Relaxed structures: Zn2TiO4

One point defect at a time was put into Zn2TiO4: Ti vacancy; Zn vacancy (6-fold site); Zn vacancy (4-fold site). The perfect cell has 28 atoms. Its lattice was held, and the atoms relaxed.

Zn2TiO4 (Imma), relaxed in r2SCAN (VASP):
{"group": "Imma", "cell": {"a": 5.892, "b": 5.974, "c": 8.631}, "sites": [["O", "8h", 0, 0.0131, 0.2254], ["O", "8i", 0.2246, 0.25, 0.9971], ["Ti", "4a", 0, 0, 0], ["Zn", "4c", 0.25, 0.25, 0.25], ["Zn", "4e", 0, 0.25, 0.639]]}

Zn2TiO4 (Imma), relaxed in PBEsol (Quantum ESPRESSO):
{"group": "Imma", "cell": {"a": 5.87, "b": 5.941, "c": 8.624}, "sites": [["O", "8h", 0, 0.013, 0.2253], ["O", "8i", 0.2245, 0.25, 0.9962], ["Ti", "4a", 0, 0, 0], ["Zn", "4c", 0.25, 0.25, 0.25], ["Zn", "4e", 0, 0.25, 0.6389]]}

A neutral Ti vacancy in Zn2TiO4 (Imma), 28-atom cell, spin-polarized, relaxed in r2SCAN (VASP):
27
Lattice="-5.8916 0 0 0 -5.974 0 0 0 8.6307" pbc="T T T"
O -4.423 -4.781 0.023
O -1.371 -4.576 0.043
Zn -2.919 -4.522 1.201
Zn -1.5 -1.584 1.976
Zn -4.403 -1.522 1.973
O -0.028 -0.16 2.015
O -5.881 -2.899 2.182
O -2.97 -2.913 2.327
O -2.927 -0.132 2.376
Zn -0.01 -4.579 3.172
O -4.269 -4.48 4.29
O -1.658 -4.465 4.273
Ti -2.962 -2.988 4.312
O -4.269 -1.496 4.334
Ti -2.949 -0.001 4.312
O -1.658 -1.512 4.351
Zn -0.01 -1.397 5.452
O -2.927 -5.844 6.248
O -2.97 -3.064 6.297
O -5.881 -3.078 6.442
O -0.028 -5.817 6.609
Zn -1.5 -4.393 6.648
Zn -4.403 -4.455 6.651
Zn -2.919 -1.455 7.423
O -1.371 -1.401 8.581
O -4.423 -1.196 8.601
Ti -0.141 -0.001 8.627

A neutral Ti vacancy in Zn2TiO4 (Imma), 28-atom cell, spin-polarized, relaxed in PBEsol (Quantum ESPRESSO):
27
Lattice="-5.8698 0 0 0 -5.9408 0 0 0 8.6239" pbc="T T T"
O -4.425 -4.76 0.017
O -1.4 -4.566 0.027
Zn -2.931 -4.515 1.19
Zn -1.462 -1.598 2
Zn -4.406 -1.523 1.986
O -0.033 -0.114 2.012
O -5.841 -2.816 2.192
O -2.948 -2.906 2.32
O -2.922 -0.175 2.356
Zn -5.867 -4.464 3.141
O -1.649 -4.447 4.243
O -4.225 -4.462 4.251
Ti -3.005 -2.972 4.309
Ti -2.864 -0.001 4.309
O -4.225 -1.481 4.366
O -1.649 -1.497 4.374
Zn -5.867 -1.48 5.476
O -2.922 -5.768 6.261
O -2.948 -3.038 6.297
O -5.841 -3.128 6.425
O -0.033 -5.829 6.605
Zn -4.406 -4.421 6.631
Zn -1.462 -4.346 6.617
Zn -2.931 -1.429 7.427
O -1.4 -1.378 8.59
O -4.425 -1.183 8.6
Ti -0.16 -0.001 8.62

A neutral Zn vacancy (6-fold site) in Zn2TiO4 (Imma), 28-atom cell, relaxed in r2SCAN (VASP):
{"group": "P2/m", "cell": {"a": 5.892, "b": 5.974, "c": 8.631, "beta": 90.0}, "sites": [["O", "2m", 0.0306, 0, 0.254], ["O", "2m", 0.4716, 0, 0.2656], ["O", "2n", 0.0338, 0.5, 0.2555], ["O", "2n", 0.4811, 0.5, 0.2462], ["O", "4o", 0.2361, 0.2471, 0.0243], ["O", "4o", 0.2498, 0.2732, 0.4837], ["Ti", "4o", 0.2636, 0.247, 0.2327], ["Zn", "1a", 0, 0, 0], ["Zn", "1f", 0, 0.5, 0.5], ["Zn", "1h", 0.5, 0.5, 0.5], ["Zn", "2m", 0.2446, 0, 0.6126], ["Zn", "2n", 0.2352, 0.5, 0.8806]]}

A neutral Zn vacancy (6-fold site) in Zn2TiO4 (Imma), 28-atom cell, relaxed in PBEsol (Quantum ESPRESSO):
{"group": "P2/m", "cell": {"a": 5.87, "b": 5.941, "c": 8.624, "beta": 90.0}, "sites": [["O", "2m", 0.0307, 0, 0.2548], ["O", "2m", 0.4719, 0, 0.2651], ["O", "2n", 0.0339, 0.5, 0.2556], ["O", "2n", 0.481, 0.5, 0.2458], ["O", "4o", 0.2369, 0.2473, 0.0242], ["O", "4o", 0.2501, 0.2728, 0.4832], ["Ti", "4o", 0.2638, 0.2469, 0.232], ["Zn", "1a", 0, 0, 0], ["Zn", "1f", 0, 0.5, 0.5], ["Zn", "1h", 0.5, 0.5, 0.5], ["Zn", "2m", 0.2445, 0, 0.6125], ["Zn", "2n", 0.2348, 0.5, 0.8799]]}

A neutral Zn vacancy (4-fold site) in Zn2TiO4 (Imma), 28-atom cell, spin-polarized, relaxed in r2SCAN (VASP):
27
Lattice="-5.8916 0 0 0 -5.974 0 0 0 8.6307" pbc="T T T"
Ti 0 -5.906 0.024
Ti 0 -3.055 0.024
O 0 -2.871 1.982
O 0 -0.116 1.982
Zn -4.394 -1.493 2.076
Zn -1.497 -1.493 2.076
O -2.946 -2.811 2.421
O -2.946 -0.176 2.421
Zn 0 -4.48 3.116
O -4.267 -4.48 4.294
O -1.625 -4.48 4.294
Ti -2.946 -2.982 4.251
Ti -2.946 -0.005 4.251
O -4.263 -1.493 4.407
O -1.628 -1.493 4.407
Zn 0 -1.493 5.516
O -2.946 -5.863 6.316
O -2.946 -3.098 6.316
Zn -4.399 -4.48 6.493
Zn -1.492 -4.48 6.493
O 0 -5.858 6.616
O 0 -3.103 6.616
Zn -2.946 -1.493 7.494
O -4.638 -4.48 8.6
O -1.253 -4.48 8.6
O -4.579 -1.493 8.587
O -1.312 -1.493 8.587

A neutral Zn vacancy (4-fold site) in Zn2TiO4 (Imma), 28-atom cell, spin-polarized, relaxed in PBEsol (Quantum ESPRESSO) (doubtful):
27
Lattice="-5.8698 0 0 0 -5.9408 0 0 0 8.6239" pbc="T T T"
Ti 0 -5.866 0.038
Ti 0 -3.046 0.038
O 0 -2.865 1.98
O 0 -0.105 1.98
Zn -4.38 -1.485 2.069
Zn -1.49 -1.485 2.069
O -2.935 -2.805 2.419
O -2.935 -0.165 2.419
Zn 0 -4.456 3.132
Ti -2.935 -2.965 4.226
Ti -2.935 -0.005 4.226
O -4.251 -4.456 4.292
O -1.618 -4.456 4.292
O -4.246 -1.485 4.414
O -1.623 -1.485 4.414
Zn 0 -1.485 5.509
O -2.935 -5.825 6.319
O -2.935 -3.086 6.319
Zn -4.387 -4.456 6.478
Zn -1.482 -4.456 6.478
O 0 -5.82 6.61
O 0 -3.092 6.61
Zn -2.935 -1.485 7.486
O -4.62 -4.456 8.6
O -1.25 -4.456 8.6
O -4.564 -1.485 8.571
O -1.306 -1.485 8.571
